Relaxed structures: YTaO4

In YTaO4, one Y atom in 4 was replaced by Mg, Ca or Zr. All runs used one cell of 24 atoms, in which the atoms and the lattice relaxed.

YTaO4 (C2/c), relaxed in LDA (our DFT code):
{"group": "C2/c", "cell": {"a": 6.881, "b": 10.769, "c": 5.002, "beta": 130.56}, "sites": [["O", "8f", 0.1586, 0.212, 0.6615], ["O", "8f", 0.2421, 0.0299, 0.2169], ["Ta", "4e", 0, 0.1009, 0.75], ["Y", "4e", 0, 0.3681, 0.25]]}

Mg substituting for Y in YTaO4 (C2/c), 1 in 4, spin-polarized, relaxed in r2SCAN (our DFT code):
24
Lattice="0.2069 -5.4604 3.8043 0.2069 5.4604 3.8043 -6.9592 0 -0.0091" pbc="T T T"
O -6.027 -0.347 0.848
Ta -0.812 1.108 0.929
O -2.613 -0.34 1.063
O -1.011 -2.251 2.543
O -4.548 3.159 2.532
O -0.755 0.401 2.709
Mg -5.934 -1.677 2.845
Ta -2.455 -1.091 2.85
Y -2.455 4.016 2.85
O -4.154 0.401 2.99
O -3.898 -2.251 3.157
O -0.361 3.159 3.167
O -6.188 -3.152 4.378
O -2.68 2.316 4.48
O -2.296 -0.34 4.637
Y -0.574 1.428 4.737
Y -4.128 -4.033 4.767
O -5.841 -0.347 4.842
Ta -4.098 1.108 4.77
O -2.023 -3.145 5.023
O -5.473 2.308 5.117
O -3.939 0.328 6.547
Ta -5.727 -1.087 6.65
O -0.556 0.328 6.762

Mg substituting for Y in YTaO4 (C2/c), 1 in 4, spin-polarized, relaxed in PBEsol (VASP):
24
Lattice="0.201 -5.4265 3.7939 0.201 5.4265 3.7939 -6.9248 0 -0.0002" pbc="T T T"
O -6 -0.336 0.87
Ta -0.815 1.093 0.939
O -2.592 -0.327 1.05
O -1.008 -2.26 2.529
O -4.526 3.122 2.531
O -0.75 0.382 2.723
Mg -5.908 -1.633 2.845
Ta -2.446 -1.091 2.845
Y -2.446 3.987 2.845
O -4.142 0.382 2.967
O -3.885 -2.26 3.162
O -0.366 3.122 3.159
O -6.164 -3.115 4.382
O -2.665 2.317 4.461
O -2.3 -0.327 4.641
Y -0.578 1.428 4.731
Y -4.113 -3.999 4.753
O -5.817 -0.336 4.821
Ta -4.077 1.093 4.752
O -2.026 -3.11 5.024
O -5.452 2.311 5.103
O -3.94 0.313 6.543
Ta -5.707 -1.07 6.639
O -0.55 0.313 6.736

Mg substituting for Y in YTaO4 (C2/c), 1 in 4, spin-polarized, relaxed in LDA (our DFT code):
24
Lattice="0.1911 -5.3549 3.7508 0.1911 5.3549 3.7508 -6.872 0 0.0151" pbc="T T T"
O -5.951 -0.33 0.873
Ta -0.811 1.092 0.936
O -2.575 -0.313 1.049
O -0.998 -2.246 2.51
O -4.493 3.063 2.528
O -0.74 0.363 2.693
Mg -5.87 -1.579 2.826
Ta -2.434 -1.095 2.819
Y -2.434 3.941 2.819
O -4.127 0.363 2.945
O -3.869 -2.246 3.127
O -0.374 3.063 3.109
O -6.124 -3.057 4.351
O -2.648 2.303 4.429
O -2.292 -0.313 4.588
Y -4.093 -3.954 4.706
Ta -4.057 1.092 4.701
Y -0.583 1.401 4.682
O -5.788 -0.33 4.779
O -2.028 -3.051 4.96
O -5.424 2.298 5.053
O -3.926 0.3 6.469
Ta -5.679 -1.067 6.577
O -0.559 0.3 6.67

Mg substituting for Y in YTaO4 (C2/c), 1 in 4, spin-polarized, relaxed in r2SCAN+rVV10 (our DFT code):
24
Lattice="0.2013 -5.4291 3.7893 0.2013 5.4291 3.7893 -6.9442 0 0.0004" pbc="T T T"
O -6.011 -0.348 0.86
Ta -0.809 1.108 0.932
O -2.608 -0.333 1.062
O -1.008 -2.252 2.539
O -4.539 3.126 2.536
O -0.745 0.386 2.703
Mg -5.925 -1.621 2.842
Ta -2.453 -1.096 2.842
Y -2.453 3.995 2.842
O -4.161 0.386 2.981
O -3.898 -2.252 3.146
O -0.368 3.126 3.148
O -6.179 -3.121 4.373
O -2.676 2.314 4.472
O -2.298 -0.333 4.622
Y -0.579 1.417 4.722
Y -4.126 -4.012 4.751
O -5.84 -0.348 4.825
Ta -4.098 1.108 4.752
O -2.029 -3.115 5.001
O -5.47 2.309 5.1
O -3.944 0.321 6.524
Ta -5.724 -1.087 6.632
O -0.559 0.321 6.739

Ca substituting for Y in YTaO4 (C2/c), 1 in 4, spin-polarized, relaxed in r2SCAN (our DFT code):
24
Lattice="0.2078 -5.4876 3.8363 0.2078 5.4876 3.8363 -7.0408 0 -0.0064" pbc="T T T"
O -6.06 -0.293 0.764
Ta -0.832 1.116 0.958
O -2.677 -0.358 1.095
O -1.119 -2.342 2.526
O -4.594 3.19 2.533
O -0.714 0.347 2.718
Ca -6.005 -1.441 2.872
Ta -2.484 -1.123 2.875
Y -2.484 4.054 2.875
O -4.255 0.347 3.031
O -3.85 -2.342 3.223
O -0.375 3.19 3.217
O -2.728 2.301 4.443
O -6.267 -3.18 4.529
O -2.292 -0.358 4.654
Y -4.153 -4.056 4.797
Ta -4.137 1.116 4.791
Y -0.608 1.432 4.789
O -5.949 -0.293 4.979
O -2.033 -3.187 5.143
O -5.535 2.308 5.05
O -3.941 0.343 6.565
Ta -5.797 -1.114 6.708
O -0.612 0.343 6.857

Ca substituting for Y in YTaO4 (C2/c), 1 in 4, spin-polarized, relaxed in PBEsol (VASP):
24
Lattice="0.2094 -5.4549 3.8359 0.2094 5.4549 3.8359 -6.9891 0 -0.0121" pbc="T T T"
O -6.027 -0.284 0.78
Ta -0.83 1.094 0.959
O -2.639 -0.345 1.074
O -1.105 -2.341 2.517
O -4.555 3.158 2.527
O -0.721 0.339 2.738
Ca -5.958 -1.44 2.866
Ta -2.464 -1.105 2.872
Y -2.464 4.022 2.872
O -4.207 0.339 3.007
O -3.823 -2.341 3.228
O -0.372 3.158 3.218
O -2.698 2.301 4.434
O -6.215 -3.149 4.525
O -2.288 -0.345 4.67
Y -4.119 -4.022 4.793
Ta -4.098 1.094 4.786
Y -0.599 1.433 4.788
O -5.89 -0.284 4.952
O -5.493 2.306 5.043
O -2.02 -3.154 5.146
O -3.925 0.329 6.579
Ta -5.749 -1.091 6.702
O -0.583 0.329 6.838

Ca substituting for Y in YTaO4 (C2/c), 1 in 4, spin-polarized, relaxed in LDA (our DFT code) (doubtful):
24
Lattice="0.2011 -5.3826 3.7929 0.2011 5.3826 3.7929 -6.9286 0 0.0001" pbc="T T T"
O -5.977 -0.277 0.785
Ta -0.821 1.09 0.95
O -2.614 -0.331 1.069
O -1.091 -2.323 2.506
O -4.517 3.099 2.515
O -0.715 0.327 2.707
Ca -5.912 -1.413 2.845
Ta -2.447 -1.101 2.845
Y -2.447 3.973 2.845
O -4.18 0.327 2.982
O -3.804 -2.323 3.183
O -0.378 3.099 3.174
O -2.679 2.285 4.397
O -6.164 -3.088 4.488
O -2.281 -0.331 4.621
Y -4.093 -3.974 4.746
Ta -4.074 1.09 4.74
Y -0.601 1.409 4.736
O -5.846 -0.277 4.904
O -5.458 2.295 4.994
O -2.015 -3.098 5.085
O -3.909 0.315 6.511
Ta -5.711 -1.086 6.638
O -0.584 0.315 6.764

Ca substituting for Y in YTaO4 (C2/c), 1 in 4, spin-polarized, relaxed in r2SCAN+rVV10 (our DFT code):
24
Lattice="0.2062 -5.4613 3.8257 0.2062 5.4613 3.8257 -7.017 0 -0.0047" pbc="T T T"
O -6.045 -0.29 0.771
Ta -0.827 1.112 0.954
O -2.663 -0.352 1.089
O -1.111 -2.342 2.528
O -4.578 3.164 2.53
O -0.715 0.342 2.714
Ca -5.985 -1.431 2.865
Ta -2.477 -1.118 2.868
Y -2.477 4.034 2.868
O -4.238 0.342 3.021
O -3.842 -2.342 3.207
O -0.376 3.164 3.205
O -2.717 2.3 4.437
O -6.245 -3.151 4.519
O -2.291 -0.352 4.646
Y -4.142 -4.037 4.785
Ta -4.127 1.112 4.781
Y -0.606 1.424 4.775
O -5.926 -0.29 4.959
O -5.519 2.31 5.037
O -2.03 -3.161 5.124
O -3.937 0.336 6.553
Ta -5.779 -1.109 6.691
O -0.604 0.336 6.834

Zr substituting for Y in YTaO4 (C2/c), 1 in 4, spin-polarized, relaxed in r2SCAN (our DFT code):
24
Lattice="0.1795 -5.4232 3.8351 0.1795 5.4232 3.8351 -6.8955 0 0.0368" pbc="T T T"
O -5.906 -0.424 0.913
Ta -0.841 1.073 0.994
O -2.55 -0.27 1.076
O -0.954 -2.225 2.451
O -4.526 3.104 2.581
O -0.542 0.316 2.765
Zr -5.899 -1.465 2.909
Ta -2.451 -1.073 2.89
Y -2.451 4.009 2.89
O -4.36 0.316 3.016
O -0.376 3.104 3.199
O -3.949 -2.225 3.329
O -6.188 -3.134 4.385
O -2.716 2.332 4.51
O -2.353 -0.27 4.705
Y -4.106 -3.988 4.804
Ta -4.062 1.073 4.786
Y -0.617 1.435 4.812
O -5.891 -0.424 4.904
O -2.007 -3.091 5.106
O -5.43 2.289 5.267
O -4.001 0.322 6.602
Ta -5.719 -1.105 6.744
O -0.542 0.322 6.848

Zr substituting for Y in YTaO4 (C2/c), 1 in 4, spin-polarized, relaxed in PBEsol (VASP):
24
Lattice="0.1841 -5.3949 3.8415 0.1841 5.3949 3.8415 -6.8317 0 0.0258" pbc="T T T"
O -5.876 -0.392 0.92
Ta -0.825 1.051 0.994
O -2.535 -0.27 1.07
O -0.985 -2.234 2.464
O -4.483 3.077 2.567
O -0.558 0.28 2.793
Zr -5.84 -1.466 2.904
Ta -2.424 -1.044 2.891
Y -2.424 3.974 2.891
O -4.289 0.28 2.989
O -0.365 3.077 3.215
O -3.863 -2.234 3.317
O -6.124 -3.09 4.36
O -2.679 2.323 4.48
O -2.312 -0.27 4.711
Y -4.062 -3.959 4.812
Ta -4.023 1.051 4.787
Y -0.602 1.435 4.811
O -5.804 -0.392 4.887
O -1.985 -3.072 5.143
O -5.371 2.305 5.289
O -3.954 0.319 6.625
Ta -5.656 -1.07 6.745
O -0.526 0.319 6.84

Zr substituting for Y in YTaO4 (C2/c), 1 in 4, spin-polarized, relaxed in LDA (our DFT code) (doubtful):
24
Lattice="0.1797 -5.3381 3.804 0.1797 5.3381 3.804 -6.7773 0 0.0307" pbc="T T T"
O -5.829 -0.382 0.913
Ta -0.823 1.047 0.987
O -2.519 -0.262 1.065
O -0.98 -2.219 2.443
O -4.447 3.033 2.555
O -0.557 0.267 2.764
Zr -5.795 -1.448 2.88
Ta -2.407 -1.04 2.865
Y -2.407 3.938 2.865
O -4.257 0.267 2.965
O -0.367 3.033 3.174
O -3.833 -2.219 3.286
O -6.079 -3.049 4.326
O -2.656 2.312 4.446
O -2.294 -0.262 4.664
Ta -3.991 1.047 4.742
Y -4.036 -3.923 4.769
O -5.761 -0.382 4.847
Y -0.598 1.415 4.764
O -1.978 -3.026 5.087
O -5.332 2.29 5.238
O -3.927 0.312 6.56
Ta -5.616 -1.065 6.684
O -0.527 0.312 6.778

Zr substituting for Y in YTaO4 (C2/c), 1 in 4, spin-polarized, relaxed in r2SCAN+rVV10 (our DFT code):
24
Lattice="0.178 -5.3994 3.8258 0.178 5.3994 3.8258 -6.8807 0 0.0388" pbc="T T T"
O -5.897 -0.418 0.914
Ta -0.839 1.071 0.995
O -2.545 -0.266 1.071
O -0.954 -2.222 2.445
O -4.515 3.079 2.583
O -0.543 0.309 2.762
Zr -5.887 -1.459 2.903
Ta -2.447 -1.071 2.884
Y -2.447 3.993 2.884
O -4.351 0.309 3.006
O -0.379 3.079 3.185
O -3.94 -2.222 3.323
O -6.174 -3.112 4.378
O -2.71 2.333 4.507
O -2.348 -0.266 4.697
Y -4.097 -3.973 4.792
Ta -4.055 1.071 4.773
Y -0.619 1.426 4.801
O -5.877 -0.418 4.892
O -2.005 -3.066 5.087
O -5.422 2.288 5.255
O -3.996 0.32 6.588
Ta -5.709 -1.104 6.729
O -0.542 0.32 6.831
